Relaxed structures: TiMoC

In TiMoC, every C atom was replaced by N or Ge. Each began in the structure of TiMoC, and the atoms and the lattice relaxed within its symmetry.

TiMoC (R3m), relaxed in RPBE (VASP):
{"group": "R3m", "cell": {"a": 3.068, "c": 14.366}, "sites": [["C", "3a", 0, 0, 0.4992], ["Mo", "3a", 0, 0, 0.7529], ["Ti", "3a", 0, 0, 0.2479]]}

TiMoN (R3m), unstable to distortion according to a learned potential, relaxed in RPBE (VASP):
{"group": "R3m", "cell": {"a": 3.005, "c": 14.382}, "sites": [["Mo", "3a", 0, 0, 0.7495], ["N", "3a", 0, 0, 0.5015], ["Ti", "3a", 0, 0, 0.249]]}

TiMoGe (R3m), unstable to distortion according to a learned potential, relaxed in PBEsol (our DFT code):
{"group": "R3m", "cell": {"a": 3.036, "c": 18.127}, "sites": [["Ge", "3a", 0, 0, 0.497], ["Mo", "3a", 0, 0, 0.7217], ["Ti", "3a", 0, 0, 0.2813]]}

TiMoGe (R3m), unstable to distortion according to a learned potential, relaxed in RPBE (VASP):
{"group": "R3m", "cell": {"a": 3.096, "c": 18.507}, "sites": [["Ge", "3a", 0, 0, 0.4965], ["Mo", "3a", 0, 0, 0.7214], ["Ti", "3a", 0, 0, 0.2821]]}

TiMoN (R3m), held on the lattice of TiMoC, relaxed in PBEsol (our DFT code):
{"group": "R3m", "cell": {"a": 3.02, "c": 14.167}, "sites": [["Mo", "3a", 0, 0, 0.751], ["N", "3a", 0, 0, 0.5016], ["Ti", "3a", 0, 0, 0.2474]]}

TiMoN (R3m), held on the lattice of TiMoC, relaxed in RPBE (VASP):
{"group": "R3m", "cell": {"a": 3.068, "c": 14.366}, "sites": [["Mo", "3a", 0, 0, 0.751], ["N", "3a", 0, 0, 0.5013], ["Ti", "3a", 0, 0, 0.2477]]}
